Computed properties of TaNbCSe2 (P3m1)

The starting structure is a calculated one from the Open Quantum Materials Database.

We optimised the atoms and lattice with plane-wave r2SCAN+D3(BJ) in VASP, keeping the symmetry. For comparison we relaxed it with rev-vdW-DF2 (Quantum ESPRESSO).

Computing times, on virtual CPUs of a shared AMD EPYC server
Method | k-points | One run
r2SCAN+D3(BJ) (VASP) | 12×12×4 | not given
r2SCAN+D3(BJ) (GPAW) | 12×12×4 | 92 s on 8 CPUs
rev-vdW-DF2 (Quantum ESPRESSO) | 12×12×4 | not given
MS-B86bl (VASP) | 12×12×4 | not given
One run is the wall time to compute the 5-atom cell from scratch, at fixed geometry with those k-points, plus any analysis of its bands, orbitals and charges, which differs between methods.

The formation energy's elemental references include diamond-cubic C. The density of states is a broadened average over interpolated bands, and can be 20% or more from the value at the Fermi level itself.

data_TaNbCSe2
_symmetry_space_group_name_H-M 'P3m1'
_symmetry_Int_Tables_number 156
_cell_length_a 3.319
_cell_length_b 3.319
_cell_length_c 9.006
_cell_angle_alpha 90
_cell_angle_beta 90
_cell_angle_gamma 120
loop_
_atom_site_label
_atom_site_fract_x
_atom_site_fract_y
_atom_site_fract_z
C1 0.6667 0.3333 0.1144
Se1 0 0 0.4436
Se2 0.3333 0.6667 0.7923
Nb1 0.3333 0.6667 0.2459
Ta1 0 0 0.9894

Formation energy (eV/atom): r2SCAN+D3(BJ) gives −0.931, rev-vdW-DF2 gives −0.852
Volume per atom (Å³): r2SCAN+D3(BJ) gives 17.18, rev-vdW-DF2 gives 17.25
Density of states at E_F (states/eV per atom): r2SCAN+D3(BJ) gives 0.19, rev-vdW-DF2 gives 0.20

It has no band gap in r2SCAN+D3(BJ), and the states at the Fermi level are mainly Nb d, Ta d and Se p.